Relaxed structures from a DFT study of interstitial Cu in MoSe2 (P63/mmc)

They can include metastable forms and reference structures, such as a clean host or a free molecule. Learned potentials proposed many of the starting structures, and made any amorphous part.

A periodic cell (CuMo18Se36, charge +1), relaxed in r2SCAN+rVV10:
55
Lattice="9.916 0 0 4.958 8.5875 0 0 0 13.0926" pbc="T T T"
Cu 3.284 1.903 0.51
Se 5.075 0.896 1.647
Se 3.313 3.95 1.646
Se 1.53 0.885 1.651
Se 8.263 0.961 1.677
Se 6.624 3.826 1.667
Se 9.91 3.824 1.665
Se 4.962 6.678 1.675
Se 8.265 6.673 1.664
Se 11.57 6.681 1.671
Mo 3.3 1.903 3.253
Mo 6.619 1.923 3.335
Mo 9.896 1.921 3.337
Mo 4.977 4.771 3.334
Mo 8.264 4.77 3.327
Mo 11.548 4.773 3.329
Mo 6.612 7.608 3.335
Mo 9.909 7.613 3.329
Mo 13.217 7.629 3.333
Se 4.933 0.969 4.949
Se 3.306 3.789 4.948
Se 1.68 0.97 4.951
Se 8.261 0.955 4.996
Se 6.622 3.823 4.997
Se 9.916 3.822 4.997
Se 4.959 6.677 4.996
Se 8.268 6.678 4.995
Se 11.567 6.679 4.994
Se 3.305 1.907 8.131
Se 6.619 1.909 8.112
Se 9.904 1.907 8.111
Se 4.965 4.776 8.111
Se 8.264 4.771 8.129
Se 11.561 4.777 8.11
Se 6.605 7.622 8.111
Se 9.918 7.622 8.111
Se 13.219 7.631 8.127
Mo 1.627 0.939 9.763
Mo 4.993 0.938 9.766
Mo 8.267 0.962 9.781
Mo 6.61 3.817 9.778
Mo 9.928 3.815 9.777
Mo 3.309 3.856 9.765
Mo 4.966 6.678 9.78
Mo 8.268 6.691 9.778
Mo 11.567 6.678 9.778
Se 3.303 1.906 11.34
Se 6.612 1.904 11.436
Se 9.914 1.902 11.435
Se 4.957 4.772 11.436
Se 8.264 4.769 11.432
Se 11.567 4.774 11.438
Se 6.606 7.631 11.436
Se 9.92 7.627 11.438
Se 13.218 7.629 11.435

A periodic cell (CuMo18Se36, charge -1), relaxed in r2SCAN+rVV10:
55
Lattice="9.916 0 0 4.958 8.5875 0 0 0 13.0926" pbc="T T T"
Cu 14.859 8.577 0.008
Se 4.955 6.699 1.648
Se 1.651 0.957 1.651
Se 4.965 0.968 1.658
Se 8.275 0.953 1.654
Se 3.321 3.82 1.662
Se 6.599 3.816 1.675
Se 9.917 3.822 1.658
Se 8.262 6.683 1.661
Se 11.567 6.683 1.668
Mo 3.322 1.917 3.338
Mo 6.601 1.908 3.345
Mo 9.915 1.91 3.321
Mo 4.952 4.773 3.348
Mo 8.257 4.767 3.319
Mo 11.574 4.754 3.317
Mo 6.607 7.638 3.322
Mo 9.902 7.649 3.32
Mo 13.222 7.638 3.327
Se 1.657 0.963 4.98
Se 4.961 0.957 4.994
Se 8.271 0.961 4.988
Se 3.313 3.823 4.995
Se 6.609 3.822 4.989
Se 9.918 3.824 4.975
Se 4.964 6.694 4.989
Se 8.267 6.679 4.978
Se 11.56 6.677 4.972
Se 3.315 1.912 8.114
Se 6.608 1.909 8.107
Se 9.91 1.893 8.097
Se 4.956 4.765 8.111
Se 8.265 4.766 8.097
Se 11.56 4.764 8.091
Se 6.602 7.627 8.098
Se 9.913 7.631 8.092
Se 13.217 7.625 8.106
Mo 9.922 3.813 9.739
Mo 8.273 6.681 9.742
Mo 11.551 6.67 9.748
Mo 1.653 0.95 9.758
Mo 4.973 0.94 9.766
Mo 8.267 0.951 9.764
Mo 3.3 3.834 9.769
Mo 6.617 3.821 9.767
Mo 4.96 6.678 9.765
Se 3.308 1.905 11.417
Se 6.612 1.907 11.425
Se 9.92 1.883 11.439
Se 4.958 4.765 11.427
Se 8.274 4.771 11.41
Se 11.552 4.767 11.424
Se 6.6 7.638 11.431
Se 9.909 7.62 11.427
Se 13.22 7.632 11.431

A periodic cell (CuMo18Se36, atomic moments summing to 0.9 μB), relaxed in r2SCAN+rVV10:
55
Lattice="9.916 0 0 4.958 8.5875 0 0 0 13.0926" pbc="T T T"
Cu 3.288 1.895 0.505
Se 3.309 3.941 1.642
Se 1.537 0.889 1.656
Se 5.065 0.897 1.655
Se 8.262 0.961 1.678
Se 6.626 3.829 1.659
Se 9.91 3.823 1.662
Se 4.959 6.675 1.674
Se 8.262 6.674 1.659
Se 11.566 6.677 1.672
Mo 3.302 1.915 3.27
Mo 6.62 1.936 3.336
Mo 9.895 1.927 3.34
Mo 4.98 4.767 3.333
Mo 8.265 4.777 3.327
Mo 11.548 4.771 3.332
Mo 6.611 7.602 3.337
Mo 9.903 7.606 3.334
Mo 13.212 7.625 3.333
Se 1.679 0.967 4.959
Se 4.94 0.966 4.956
Se 8.262 0.955 4.997
Se 3.309 3.795 4.958
Se 6.629 3.828 5.004
Se 9.916 3.823 5.003
Se 4.959 6.675 4.998
Se 8.268 6.678 5.003
Se 11.567 6.675 4.998
Se 3.299 1.906 8.121
Se 6.62 1.911 8.107
Se 9.905 1.909 8.107
Se 4.963 4.776 8.105
Se 8.263 4.772 8.124
Se 11.558 4.776 8.104
Se 6.604 7.621 8.105
Se 9.915 7.624 8.106
Se 13.217 7.63 8.123
Mo 1.63 0.935 9.762
Mo 4.989 0.942 9.76
Mo 8.268 0.958 9.777
Mo 6.61 3.817 9.776
Mo 9.927 3.817 9.776
Mo 3.311 3.853 9.758
Mo 4.966 6.677 9.778
Mo 8.267 6.691 9.777
Mo 11.567 6.677 9.774
Se 3.304 1.908 11.341
Se 6.615 1.905 11.435
Se 9.915 1.904 11.437
Se 4.96 4.772 11.44
Se 8.264 4.77 11.433
Se 11.57 4.774 11.436
Se 6.608 7.63 11.44
Se 9.919 7.632 11.437
Se 13.219 7.63 11.434

A periodic cell (CuMo18Se36, atomic moments summing to 0.9 μB), relaxed in r2SCAN+rVV10:
55
Lattice="9.916 0 0 4.958 8.5875 0 0 0 13.0926" pbc="T T T"
Se 1.646 0.958 1.625
Se 4.946 0.957 1.619
Se 8.251 0.958 1.622
Se 3.295 3.817 1.623
Se 6.596 3.817 1.622
Se 9.903 3.823 1.625
Se 4.948 6.679 1.619
Se 8.256 6.678 1.627
Se 11.55 6.676 1.628
Mo 3.3 1.911 3.279
Mo 6.585 1.906 3.273
Mo 9.901 1.909 3.277
Mo 4.939 4.763 3.273
Mo 8.245 4.764 3.286
Mo 11.554 4.76 3.287
Mo 6.597 7.629 3.277
Mo 9.897 7.639 3.287
Mo 13.204 7.628 3.275
Se 1.632 0.949 4.944
Se 8.26 0.95 4.942
Se 4.948 0.959 4.945
Se 3.3 3.818 4.945
Se 6.593 3.815 4.939
Se 9.903 3.816 4.944
Se 4.947 6.693 4.941
Se 8.252 6.679 4.943
Se 11.557 6.679 4.94
Cu 9.872 0.005 6.606
Se 3.319 1.916 8.265
Se 6.623 1.914 8.265
Se 9.928 1.901 8.263
Se 4.968 4.779 8.261
Se 8.277 4.778 8.266
Se 11.57 4.774 8.264
Se 9.921 7.633 8.262
Se 13.231 7.635 8.267
Se 6.606 7.65 8.261
Mo 1.67 0.97 9.931
Mo 4.976 0.955 9.92
Mo 8.28 0.962 9.929
Mo 3.318 3.834 9.92
Mo 6.627 3.832 9.92
Mo 9.929 3.829 9.935
Mo 4.967 6.684 9.928
Mo 8.282 6.687 9.931
Mo 11.566 6.68 9.932
Se 3.325 1.919 11.579
Se 6.617 1.918 11.579
Se 9.928 1.911 11.584
Se 4.968 4.773 11.582
Se 8.273 4.777 11.586
Se 11.575 4.773 11.586
Se 6.62 7.637 11.582
Se 9.919 7.636 11.59
Se 13.224 7.634 11.583

A periodic cell (CuMo38Se76, charge -1), relaxed in r2SCAN+rVV10:
115
Lattice="-11.5687 -8.5875 0 -13.2214 5.725 0 -6.6107 0 -13.0926" pbc="T T T"
Cu -6.623 -0.007 -13.087
Se -16.526 -7.629 -11.452
Se -24.792 -4.761 -11.455
Se -21.487 -4.771 -11.451
Se -18.179 -4.771 -11.453
Se -14.867 -4.77 -11.461
Se -26.442 -1.895 -11.452
Se -23.137 -1.9 -11.464
Se -19.83 -1.909 -11.456
Se -16.522 -1.91 -11.461
Se -13.214 -1.902 -11.461
Se -9.91 -1.901 -11.452
Se -24.782 0.962 -11.456
Se -21.478 0.959 -11.454
Se -18.183 0.959 -11.454
Se -14.876 0.963 -11.461
Se -11.565 0.964 -11.458
Se -19.834 3.83 -11.451
Se -16.529 3.825 -11.454
Se -8.259 0.955 -11.448
Mo -18.181 -6.675 -9.782
Mo -14.858 -6.659 -9.769
Mo -26.446 -3.805 -9.795
Mo -23.139 -3.803 -9.796
Mo -19.833 -3.816 -9.794
Mo -16.518 -3.818 -9.797
Mo -13.22 -3.811 -9.797
Mo -21.487 -0.952 -9.798
Mo -18.175 -0.952 -9.799
Mo -24.783 -0.947 -9.795
Mo -14.872 -0.947 -9.803
Mo -11.565 -0.94 -9.796
Mo -8.263 -0.947 -9.778
Mo -23.13 1.913 -9.794
Mo -19.831 1.902 -9.77
Mo -16.529 1.913 -9.797
Mo -13.222 1.912 -9.8
Mo -9.928 1.917 -9.77
Mo -18.181 4.774 -9.781
Se -16.521 -7.626 -8.123
Se -21.491 -4.759 -8.127
Se -18.176 -4.76 -8.134
Se -14.864 -4.756 -8.125
Se -11.566 -4.763 -8.137
Se -26.432 -1.901 -8.128
Se -23.136 -1.902 -8.134
Se -19.828 -1.905 -8.141
Se -16.52 -1.905 -8.143
Se -13.218 -1.9 -8.141
Se -9.923 -1.906 -8.129
Se -18.174 0.949 -8.132
Se -21.486 0.95 -8.13
Se -14.874 0.959 -8.142
Se -11.578 0.961 -8.127
Se -8.266 0.963 -8.118
Se -19.832 3.818 -8.117
Se -16.521 3.817 -8.131
Se -13.223 3.823 -8.142
Se -18.178 -6.685 -4.951
Se -14.88 -6.68 -4.963
Se -11.568 -6.681 -4.977
Se -23.135 -3.826 -4.975
Se -19.823 -3.824 -4.966
Se -16.526 -3.822 -4.952
Se -13.227 -3.813 -4.961
Se -9.915 -3.814 -4.963
Se -21.477 -0.957 -4.964
Se -18.182 -0.964 -4.952
Se -11.573 -0.958 -4.952
Se -8.265 -0.961 -4.959
Se -4.97 -0.962 -4.966
Se -19.835 1.9 -4.956
Se -16.536 1.892 -4.969
Se -13.224 1.897 -4.96
Se -9.91 1.896 -4.966
Se -14.879 4.763 -4.971
Se -14.88 -0.958 -4.95
Mo -13.22 -7.637 -3.313
Mo -21.473 -4.78 -3.322
Mo -18.179 -4.775 -3.293
Mo -14.872 -4.776 -3.296
Mo -11.57 -4.766 -3.323
Mo -8.27 -4.776 -3.3
Mo -23.138 -1.916 -3.316
Mo -19.836 -1.923 -3.297
Mo -16.529 -1.916 -3.29
Mo -13.225 -1.911 -3.294
Mo -9.913 -1.911 -3.295
Mo -6.618 -1.916 -3.298
Mo -18.18 0.948 -3.296
Mo -8.262 0.94 -3.297
Mo -4.955 0.942 -3.299
Mo -14.883 0.955 -3.296
Mo -11.568 0.953 -3.299
Mo -16.544 3.796 -3.325
Mo -13.219 3.812 -3.313
Se -14.871 -6.689 -1.64
Se -11.567 -6.694 -1.643
Se -23.142 -3.817 -1.645
Se -19.836 -3.827 -1.635
Se -16.524 -3.826 -1.632
Se -13.218 -3.822 -1.64
Se -9.923 -3.822 -1.639
Se -6.618 -3.825 -1.637
Se -21.49 -0.962 -1.642
Se -18.187 -0.961 -1.633
Se -14.878 -0.952 -1.633
Se -11.571 -0.955 -1.637
Se -8.264 -0.963 -1.63
Se -4.958 -0.969 -1.642
Se -16.534 1.907 -1.633
Se -13.222 1.909 -1.641
Se -9.914 1.908 -1.642
Se -6.609 1.898 -1.638
Se -14.876 4.766 -1.645

A periodic cell (CuMo38Se76, atomic moments summing to 0.8 μB), relaxed in r2SCAN+rVV10:
115
Lattice="-11.5687 -8.5875 0 -13.2214 5.725 0 -6.6107 0 -13.0926" pbc="T T T"
Cu -28.107 -0.965 -12.588
Se -14.875 -4.644 -11.452
Se -16.642 -7.7 -11.445
Se -24.783 -4.792 -11.429
Se -21.492 -4.767 -11.428
Se -18.196 -4.762 -11.439
Se -26.334 -1.973 -11.446
Se -23.12 -1.905 -11.428
Se -19.836 -1.903 -11.43
Se -16.54 -1.892 -11.431
Se -13.208 -1.891 -11.43
Se -9.913 -1.903 -11.428
Se -14.874 0.948 -11.43
Se -24.775 0.964 -11.441
Se -21.483 0.953 -11.429
Se -18.184 0.953 -11.429
Se -11.57 0.956 -11.43
Se -8.287 0.959 -11.429
Se -19.844 3.797 -11.429
Se -16.53 3.799 -11.439
Mo -18.205 -6.658 -9.767
Mo -14.876 -6.674 -9.823
Mo -26.45 -3.847 -9.768
Mo -23.144 -3.815 -9.766
Mo -19.837 -3.811 -9.769
Mo -16.553 -3.805 -9.77
Mo -13.197 -3.806 -9.77
Mo -21.482 -0.951 -9.763
Mo -14.875 -0.956 -9.768
Mo -24.771 -0.931 -9.767
Mo -18.186 -0.949 -9.765
Mo -11.566 -0.945 -9.764
Mo -8.264 -0.95 -9.766
Mo -23.136 1.911 -9.769
Mo -19.836 1.905 -9.763
Mo -16.529 1.907 -9.769
Mo -13.22 1.902 -9.764
Mo -9.926 1.913 -9.764
Mo -18.18 4.74 -9.766
Se -16.514 -7.625 -8.144
Se -21.49 -4.766 -8.107
Se -18.187 -4.765 -8.101
Se -14.876 -4.786 -8.144
Se -11.564 -4.765 -8.099
Se -26.46 -1.901 -8.144
Se -23.139 -1.907 -8.102
Se -19.835 -1.907 -8.102
Se -16.53 -1.907 -8.105
Se -13.218 -1.907 -8.105
Se -9.914 -1.906 -8.106
Se -14.878 0.949 -8.107
Se -21.487 0.955 -8.102
Se -18.18 0.954 -8.103
Se -11.571 0.955 -8.098
Se -8.27 0.958 -8.102
Se -19.836 3.814 -8.102
Se -16.529 3.808 -8.099
Se -13.224 3.811 -8.103
Se -11.587 -6.676 -4.955
Se -23.144 -3.834 -4.953
Se -19.822 -3.834 -4.953
Se -9.925 -3.798 -4.953
Se -21.481 -0.953 -4.95
Se -18.157 -0.951 -4.952
Se -19.817 1.927 -4.953
Se -18.174 -6.683 -4.93
Se -14.876 -6.678 -4.93
Se -16.518 -3.819 -4.932
Se -13.223 -3.813 -4.932
Se -14.866 -0.954 -4.929
Se -11.57 -0.947 -4.929
Se -8.261 -0.947 -4.931
Se -4.952 -0.948 -4.932
Se -16.52 1.91 -4.931
Se -13.223 1.904 -4.931
Se -9.914 1.905 -4.93
Se -14.877 4.769 -4.932
Mo -13.223 -7.634 -3.275
Mo -21.483 -4.766 -3.282
Mo -18.174 -4.774 -3.275
Mo -14.87 -4.772 -3.268
Mo -11.563 -4.773 -3.284
Mo -8.259 -4.733 -3.31
Mo -23.166 -1.926 -3.31
Mo -19.799 -1.927 -3.308
Mo -16.52 -1.91 -3.274
Mo -13.216 -1.909 -3.267
Mo -9.917 -1.903 -3.274
Mo -6.605 -1.904 -3.274
Mo -18.18 0.953 -3.283
Mo -14.872 0.952 -3.267
Mo -11.569 0.956 -3.267
Mo -8.26 0.956 -3.268
Mo -4.954 0.953 -3.267
Mo -16.527 3.816 -3.269
Mo -13.222 3.811 -3.275
Se -21.484 -0.952 -1.742
Se -14.871 -6.68 -1.606
Se -11.567 -6.681 -1.625
Se -23.139 -3.813 -1.625
Se -19.827 -3.814 -1.624
Se -16.523 -3.817 -1.609
Se -13.211 -3.82 -1.611
Se -9.911 -3.813 -1.625
Se -6.611 -3.812 -1.624
Se -18.176 -0.956 -1.623
Se -14.871 -0.956 -1.606
Se -11.566 -0.95 -1.606
Se -8.261 -0.951 -1.61
Se -4.956 -0.954 -1.606
Se -16.532 1.905 -1.611
Se -13.223 1.91 -1.605
Se -9.914 1.918 -1.611
Se -6.607 1.911 -1.607
Se -14.873 4.771 -1.611

A periodic cell (CuMo38Se76, charge +1), relaxed in r2SCAN+rVV10:
115
Lattice="-11.5687 -8.5875 0 -13.2214 5.725 0 -6.6107 0 -13.0926" pbc="T T T"
Cu -28.112 -0.956 -12.582
Se -16.645 -7.701 -11.442
Se -24.782 -4.792 -11.423
Se -21.49 -4.768 -11.421
Se -18.195 -4.761 -11.432
Se -14.873 -4.641 -11.444
Se -26.333 -1.972 -11.445
Se -23.116 -1.906 -11.422
Se -19.832 -1.904 -11.422
Se -16.538 -1.891 -11.423
Se -13.205 -1.89 -11.422
Se -9.911 -1.903 -11.421
Se -14.872 0.948 -11.422
Se -24.773 0.964 -11.432
Se -21.481 0.953 -11.422
Se -18.182 0.952 -11.422
Se -11.568 0.955 -11.422
Se -8.288 0.959 -11.421
Se -19.842 3.796 -11.422
Se -16.527 3.798 -11.433
Mo -18.204 -6.662 -9.764
Mo -14.876 -6.68 -9.825
Mo -26.447 -3.844 -9.766
Mo -23.141 -3.815 -9.761
Mo -19.835 -3.813 -9.764
Mo -16.552 -3.806 -9.765
Mo -13.195 -3.805 -9.765
Mo -21.479 -0.953 -9.758
Mo -14.873 -0.958 -9.762
Mo -8.261 -0.951 -9.761
Mo -24.769 -0.938 -9.765
Mo -18.182 -0.95 -9.759
Mo -11.563 -0.947 -9.758
Mo -23.133 1.91 -9.764
Mo -19.834 1.903 -9.758
Mo -16.527 1.904 -9.764
Mo -13.219 1.901 -9.758
Mo -9.925 1.911 -9.758
Mo -18.177 4.742 -9.764
Se -16.512 -7.624 -8.143
Se -21.488 -4.765 -8.102
Se -18.185 -4.766 -8.099
Se -14.873 -4.789 -8.144
Se -11.562 -4.767 -8.1
Se -26.459 -1.899 -8.144
Se -23.136 -1.906 -8.099
Se -19.831 -1.908 -8.098
Se -16.527 -1.908 -8.1
Se -13.215 -1.907 -8.1
Se -9.91 -1.906 -8.102
Se -14.875 0.949 -8.102
Se -21.484 0.955 -8.098
Se -18.178 0.955 -8.099
Se -11.569 0.955 -8.094
Se -8.267 0.959 -8.099
Se -19.831 3.815 -8.099
Se -16.526 3.809 -8.099
Se -13.224 3.812 -8.101
Se -18.176 -6.684 -4.926
Se -14.878 -6.679 -4.926
Se -11.589 -6.678 -4.949
Se -23.146 -3.835 -4.947
Se -19.823 -3.835 -4.947
Se -16.52 -3.82 -4.926
Se -13.224 -3.814 -4.927
Se -9.927 -3.799 -4.947
Se -21.483 -0.954 -4.94
Se -18.159 -0.953 -4.946
Se -14.867 -0.955 -4.924
Se -11.571 -0.948 -4.924
Se -8.262 -0.948 -4.925
Se -4.955 -0.949 -4.926
Se -19.82 1.924 -4.947
Se -16.523 1.909 -4.925
Se -13.225 1.903 -4.924
Se -9.916 1.905 -4.925
Se -14.879 4.768 -4.927
Mo -13.225 -7.633 -3.271
Mo -21.484 -4.766 -3.278
Mo -18.176 -4.776 -3.271
Mo -14.871 -4.773 -3.265
Mo -11.564 -4.773 -3.28
Mo -8.262 -4.732 -3.303
Mo -23.17 -1.927 -3.304
Mo -19.798 -1.928 -3.302
Mo -16.52 -1.909 -3.27
Mo -13.217 -1.908 -3.264
Mo -9.918 -1.903 -3.27
Mo -6.606 -1.904 -3.271
Mo -18.182 0.952 -3.278
Mo -14.874 0.951 -3.263
Mo -11.57 0.956 -3.263
Mo -8.261 0.957 -3.265
Mo -4.956 0.955 -3.263
Mo -16.528 3.817 -3.266
Mo -13.223 3.812 -3.27
Se -21.485 -0.954 -1.738
Se -14.873 -6.68 -1.604
Se -11.569 -6.683 -1.623
Se -23.141 -3.815 -1.622
Se -19.827 -3.817 -1.621
Se -16.524 -3.818 -1.608
Se -13.213 -3.821 -1.61
Se -9.913 -3.813 -1.622
Se -6.612 -3.813 -1.621
Se -18.176 -0.958 -1.621
Se -14.871 -0.957 -1.604
Se -11.566 -0.951 -1.604
Se -8.262 -0.952 -1.608
Se -4.957 -0.954 -1.605
Se -16.533 1.905 -1.609
Se -13.224 1.909 -1.604
Se -9.915 1.917 -1.609
Se -6.609 1.909 -1.604
Se -14.875 4.77 -1.609

A periodic cell (CuMo18Se36, charge +1), relaxed in r2SCAN+rVV10:
55
Lattice="9.916 0 0 4.958 8.5875 0 0 0 13.0926" pbc="T T T"
Cu 4.955 8.566 0.05
Se 1.655 0.959 1.698
Se 4.966 0.957 1.69
Se 8.28 0.954 1.708
Se 3.311 3.823 1.69
Se 6.616 3.821 1.689
Se 9.921 3.82 1.695
Se 4.963 6.693 1.711
Se 8.265 6.684 1.695
Se 11.577 6.684 1.695
Mo 3.316 1.912 3.346
Mo 6.602 1.909 3.349
Mo 4.957 4.76 3.35
Mo 9.917 7.635 3.349
Mo 9.92 1.915 3.364
Mo 8.26 4.768 3.351
Mo 11.572 4.769 3.35
Mo 6.616 7.634 3.365
Mo 13.213 7.628 3.369
Se 1.669 0.964 5.011
Se 4.964 0.961 5.008
Se 8.263 0.963 5.013
Se 3.314 3.817 5.009
Se 6.613 3.818 5.01
Se 9.921 3.826 5.012
Se 4.964 6.673 5.014
Se 8.273 6.681 5.011
Se 11.566 6.678 5.015
Se 3.309 1.911 8.173
Se 6.601 1.912 8.172
Se 9.916 1.918 8.171
Se 4.955 4.763 8.171
Se 8.265 4.772 8.175
Se 11.564 4.774 8.177
Se 6.619 7.63 8.171
Se 9.916 7.629 8.176
Se 13.212 7.629 8.172
Mo 1.661 0.962 9.821
Mo 4.961 0.955 9.836
Mo 8.261 0.964 9.817
Mo 3.305 3.822 9.835
Mo 6.616 3.822 9.834
Mo 9.922 3.83 9.836
Mo 4.963 6.676 9.817
Mo 8.277 6.681 9.835
Mo 11.565 6.68 9.839
Se 3.301 1.906 11.491
Se 6.611 1.907 11.49
Se 9.912 1.898 11.48
Se 4.957 4.771 11.489
Se 8.261 4.769 11.495
Se 11.567 4.77 11.496
Se 6.6 7.634 11.477
Se 9.914 7.631 11.495
Se 13.233 7.64 11.476

A periodic cell (CuMo18Se36, charge +1), relaxed in HSE06:
55
Lattice="9.916 0 0 4.958 8.5875 0 0 0 13.0926" pbc="T T T"
Cu 3.288 1.903 0.495
Se 1.538 0.89 1.68
Se 5.067 0.898 1.675
Se 8.262 0.96 1.697
Se 6.621 3.824 1.689
Se 9.909 3.822 1.687
Se 3.31 3.941 1.675
Se 4.96 6.677 1.696
Se 8.264 6.672 1.686
Se 11.569 6.68 1.692
Mo 3.3 1.904 3.26
Mo 6.621 1.921 3.334
Mo 9.896 1.92 3.336
Mo 4.975 4.772 3.333
Mo 8.263 4.77 3.325
Mo 11.548 4.775 3.329
Mo 6.611 7.609 3.335
Mo 9.91 7.613 3.329
Mo 13.217 7.629 3.332
Se 1.676 0.968 4.932
Se 4.934 0.967 4.929
Se 3.304 3.79 4.928
Se 8.261 0.955 4.973
Se 6.619 3.822 4.973
Se 9.914 3.821 4.972
Se 4.958 6.677 4.973
Se 8.266 6.677 4.972
Se 11.566 6.678 4.972
Se 3.306 1.908 8.148
Se 6.621 1.911 8.135
Se 9.905 1.909 8.134
Se 4.966 4.777 8.134
Se 11.562 4.778 8.133
Se 6.606 7.622 8.134
Se 9.92 7.623 8.133
Se 8.265 4.771 8.152
Se 13.221 7.632 8.152
Mo 1.628 0.94 9.76
Mo 4.992 0.938 9.762
Mo 8.267 0.962 9.781
Mo 6.61 3.817 9.779
Mo 9.927 3.816 9.778
Mo 3.308 3.855 9.762
Mo 4.967 6.678 9.781
Mo 8.268 6.69 9.779
Mo 11.566 6.678 9.78
Se 3.305 1.907 11.311
Se 6.613 1.905 11.414
Se 9.915 1.903 11.413
Se 4.958 4.772 11.414
Se 8.265 4.77 11.412
Se 11.569 4.774 11.416
Se 6.607 7.633 11.414
Se 9.92 7.63 11.416
Se 13.22 7.631 11.414

A periodic cell (CuMo18Se36, net moment 1 μB), relaxed in HSE06:
55
Lattice="9.916 0 0 4.958 8.5875 0 0 0 13.0926" pbc="T T T"
Cu 3.293 1.892 0.5
Se 1.542 0.89 1.691
Se 5.064 0.896 1.694
Se 8.26 0.958 1.705
Se 6.629 3.837 1.675
Se 9.911 3.825 1.683
Se 3.309 3.937 1.673
Se 4.955 6.676 1.701
Se 8.261 6.673 1.682
Se 11.565 6.672 1.694
Mo 3.301 1.921 3.275
Mo 9.888 1.939 3.336
Mo 6.626 1.964 3.333
Mo 4.988 4.766 3.331
Mo 8.27 4.776 3.325
Mo 11.545 4.771 3.33
Mo 6.608 7.585 3.336
Mo 9.901 7.582 3.332
Mo 13.201 7.613 3.331
Se 1.673 0.963 4.927
Se 4.946 0.96 4.922
Se 3.309 3.8 4.932
Se 8.258 0.953 4.965
Se 6.629 3.836 4.984
Se 9.915 3.825 4.976
Se 4.952 6.674 4.967
Se 8.265 6.674 4.979
Se 11.566 6.67 4.971
Se 3.304 1.908 8.142
Se 6.621 1.91 8.13
Se 9.907 1.909 8.132
Se 4.965 4.778 8.132
Se 8.264 4.772 8.149
Se 11.56 4.777 8.13
Se 6.607 7.624 8.133
Se 9.918 7.624 8.13
Se 13.219 7.632 8.149
Mo 1.631 0.941 9.761
Mo 4.99 0.941 9.759
Mo 8.266 0.962 9.78
Mo 6.611 3.815 9.777
Mo 9.926 3.816 9.778
Mo 3.308 3.852 9.76
Mo 4.966 6.679 9.78
Mo 8.267 6.691 9.777
Mo 11.565 6.678 9.777
Se 3.308 1.909 11.317
Se 6.613 1.904 11.415
Se 9.916 1.904 11.415
Se 4.959 4.771 11.413
Se 8.264 4.771 11.411
Se 11.57 4.774 11.415
Se 6.609 7.633 11.414
Se 9.92 7.632 11.415
Se 13.219 7.63 11.413

A periodic cell (CuMo18Se36, charge -1), relaxed in HSE06:
55
Lattice="9.916 0 0 4.958 8.5875 0 0 0 13.0926" pbc="T T T"
Cu 14.859 8.577 0.008
Se 1.649 0.956 1.673
Se 4.964 0.967 1.68
Se 8.274 0.952 1.676
Se 3.32 3.819 1.684
Se 6.598 3.815 1.697
Se 9.916 3.821 1.68
Se 4.954 6.698 1.67
Se 8.261 6.682 1.683
Se 11.565 6.682 1.689
Mo 3.322 1.917 3.338
Mo 6.601 1.908 3.345
Mo 9.915 1.911 3.321
Mo 4.952 4.773 3.348
Mo 8.257 4.767 3.319
Mo 11.574 4.755 3.317
Mo 6.607 7.638 3.322
Mo 9.902 7.649 3.32
Mo 13.222 7.638 3.327
Se 1.656 0.962 4.958
Se 4.96 0.956 4.972
Se 8.27 0.96 4.966
Se 3.311 3.822 4.973
Se 6.608 3.821 4.968
Se 9.917 3.823 4.953
Se 4.963 6.693 4.967
Se 8.265 6.678 4.957
Se 11.559 6.676 4.951
Se 3.316 1.913 8.135
Se 6.609 1.91 8.129
Se 9.911 1.894 8.119
Se 4.957 4.766 8.132
Se 8.267 4.767 8.119
Se 11.562 4.765 8.113
Se 6.604 7.628 8.12
Se 9.914 7.632 8.114
Se 13.219 7.626 8.128
Mo 9.922 3.813 9.739
Mo 8.273 6.681 9.742
Mo 11.551 6.67 9.748
Mo 1.653 0.95 9.758
Mo 4.973 0.94 9.766
Mo 8.266 0.951 9.764
Mo 3.3 3.834 9.769
Mo 6.617 3.821 9.767
Mo 4.959 6.677 9.765
Se 3.309 1.906 11.395
Se 6.613 1.908 11.403
Se 9.922 1.884 11.417
Se 4.959 4.766 11.406
Se 8.275 4.772 11.389
Se 11.554 4.768 11.402
Se 6.601 7.639 11.409
Se 9.911 7.621 11.406
Se 13.221 7.633 11.409

A periodic cell (CuMo18Se36, charge +1), relaxed in DD-RSH-CAM:
55
Lattice="9.916 0 0 4.958 8.5875 0 0 0 13.0926" pbc="T T T"
Cu 3.287 1.903 0.487
Se 1.537 0.889 1.689
Se 5.068 0.897 1.684
Se 8.262 0.96 1.699
Se 6.621 3.824 1.692
Se 9.909 3.823 1.689
Se 3.31 3.942 1.683
Se 4.96 6.677 1.698
Se 8.264 6.672 1.689
Se 11.569 6.681 1.693
Mo 3.3 1.904 3.265
Mo 6.622 1.921 3.338
Mo 9.895 1.92 3.339
Mo 4.975 4.773 3.337
Mo 8.263 4.77 3.328
Mo 11.548 4.776 3.333
Mo 6.61 7.608 3.338
Mo 9.911 7.612 3.333
Mo 13.216 7.629 3.335
Se 1.676 0.967 4.936
Se 4.935 0.967 4.933
Se 3.305 3.791 4.933
Se 8.261 0.955 4.978
Se 6.62 3.822 4.977
Se 9.914 3.822 4.976
Se 4.958 6.677 4.978
Se 8.266 6.677 4.976
Se 11.567 6.678 4.976
Se 3.306 1.908 8.141
Se 6.622 1.911 8.13
Se 9.904 1.909 8.13
Se 4.967 4.778 8.13
Se 8.264 4.771 8.149
Se 11.56 4.779 8.129
Se 6.606 7.621 8.13
Se 9.92 7.621 8.129
Se 13.22 7.631 8.149
Mo 1.627 0.939 9.754
Mo 4.993 0.938 9.756
Mo 8.267 0.962 9.779
Mo 6.61 3.817 9.776
Mo 9.927 3.816 9.776
Mo 3.309 3.856 9.756
Mo 4.967 6.678 9.779
Mo 8.268 6.691 9.776
Mo 11.566 6.678 9.777
Se 3.305 1.907 11.295
Se 6.612 1.904 11.412
Se 9.916 1.903 11.411
Se 4.957 4.772 11.412
Se 8.265 4.77 11.411
Se 11.569 4.774 11.414
Se 6.607 7.633 11.411
Se 9.92 7.63 11.414
Se 13.22 7.63 11.413
